Crystal record: Ag2ClI (I-42d)

This crystal was built from Ag2ClBr (I-42d) by replacing Br by I.

Structure relaxed by PBEsol in the program VASP. Also run on that structure: the hybrid HSE06 (Quantum ESPRESSO). Relaxed separately: the machine-learned potential PET-OMAD-S and r2SCAN (VASP).

Computing times, on virtual CPUs of a shared Intel Xeon server
Method | k-points | One run
PBEsol (VASP) | 6×6×6 | not given
r2SCAN (VASP) | 6×6×6 | not given
HSE06 (Quantum ESPRESSO) | 3×3×3 | 16 min on 16 CPUs
PET-OMAD-S | n/a | under 1 s on 1 CPU
One run is the wall time to compute the 8-atom cell from scratch, at fixed geometry with those k-points, plus any analysis of its bands, orbitals and charges, which differs between methods.

Spin-orbit coupling is left out of the properties listed below, though the crystal holds I. The formation energy's elemental references include the I2 molecule.

Property | PBEsol | HSE06 | PET-OMAD-S | r2SCAN
Band gap (eV) | 1.12 | 2.48 | n/a | 1.70
Formation energy (eV/atom) | −0.373 | n/a | −0.346 | −0.496
Volume per atom (Å³) | 29.24 | n/a | 29.43 | 30.79
Bulk modulus (GPa) | 36 | n/a | 35 | 31
Harmonic-mean electron mass (m_e) | 0.192 | n/a | n/a | 0.247
Harmonic-mean hole mass (m_e) | 0.52 | n/a | n/a | 0.68
Shear modulus (GPa) | 5 | n/a | 4 | 3

In PBEsol the gap is direct; the valence edge is mainly Ag d and I p; the conduction edge is mainly Ag s. The tight-binding model GFN1-xTB disagrees on the harmonic-mean electron mass, giving 0.591 m_e.

At 0 K, PBEsol finds a vibration that is very soft or unstable, though r2SCAN finds no imaginary vibration at the zone centre.

data_Ag2ClI
_symmetry_space_group_name_H-M 'I-42d'
_symmetry_Int_Tables_number 122
_cell_length_a 6.11
_cell_length_b 6.11
_cell_length_c 12.533
_cell_angle_alpha 90
_cell_angle_beta 90
_cell_angle_gamma 90
loop_
_atom_site_label
_atom_site_fract_x
_atom_site_fract_y
_atom_site_fract_z
Cl1 0 0 0.5
I1 0 0 0
Ag1 0.25 0.2223 0.375

Ag has 2 Cl at 2.58 and 2 I at 2.77 Å.